Relaxed structures: PdHg2Zn

Biaxial strain was applied to PdHg2Zn in the (001) plane. Positive strain is tensile. Indices refer to the conventional cell of the ordered crystal (Pmm2). The atoms and the rest of the lattice relaxed, so that the only stress is the imposed one.

PdHg2Zn (Pmm2), unstable to distortion according to a learned potential, relaxed in PBEsol (GPAW):
{"group": "Pmm2", "cell": {"a": 3.086, "b": 4.493, "c": 5.045}, "sites": [["Hg", "1a", 0, 0, 0.3219], ["Hg", "1b", 0, 0.5, 0.6805], ["Pd", "1c", 0.5, 0, 0.8486], ["Zn", "1d", 0.5, 0.5, 0.149]]}

PdHg2Zn (Pmm2), -3% biaxial strain in the (001) plane, relaxed in PBEsol (GPAW):
{"group": "Pmm2", "cell": {"a": 2.993, "b": 4.358, "c": 5.274}, "sites": [["Hg", "1a", 0, 0, 0.3237], ["Hg", "1b", 0, 0.5, 0.6766], ["Pd", "1c", 0.5, 0, 0.8578], ["Zn", "1d", 0.5, 0.5, 0.1419]]}

PdHg2Zn (Pmm2), -1.5% biaxial strain in the (001) plane, relaxed in PBEsol (GPAW):
{"group": "Pmm2", "cell": {"a": 3.04, "b": 4.425, "c": 5.156}, "sites": [["Hg", "1a", 0, 0, 0.3226], ["Hg", "1b", 0, 0.5, 0.6789], ["Pd", "1c", 0.5, 0, 0.8528], ["Zn", "1d", 0.5, 0.5, 0.1457]]}

PdHg2Zn (Pmm2), +1.5% biaxial strain in the (001) plane, relaxed in PBEsol (GPAW):
{"group": "Pmm2", "cell": {"a": 3.132, "b": 4.56, "c": 4.909}, "sites": [["Hg", "1a", 0, 0, 0.3194], ["Hg", "1b", 0, 0.5, 0.6832], ["Pd", "1c", 0.5, 0, 0.842], ["Zn", "1d", 0.5, 0.5, 0.1554]]}

PdHg2Zn (Pmm2), +3% biaxial strain in the (001) plane, relaxed in PBEsol (GPAW):
{"group": "Pmm2", "cell": {"a": 3.178, "b": 4.628, "c": 4.791}, "sites": [["Hg", "1a", 0, 0, 0.3161], ["Hg", "1b", 0, 0.5, 0.6861], ["Pd", "1c", 0.5, 0, 0.8353], ["Zn", "1d", 0.5, 0.5, 0.1625]]}

PdHg2Zn (Pmm2), +3% biaxial strain in the (001) plane, other dimensions held, relaxed in PBEsol (GPAW):
{"group": "Pmm2", "cell": {"a": 3.178, "b": 4.628, "c": 5.045}, "sites": [["Hg", "1a", 0, 0, 0.3229], ["Hg", "1b", 0, 0.5, 0.6809], ["Pd", "1c", 0.5, 0, 0.8508], ["Zn", "1d", 0.5, 0.5, 0.1454]]}
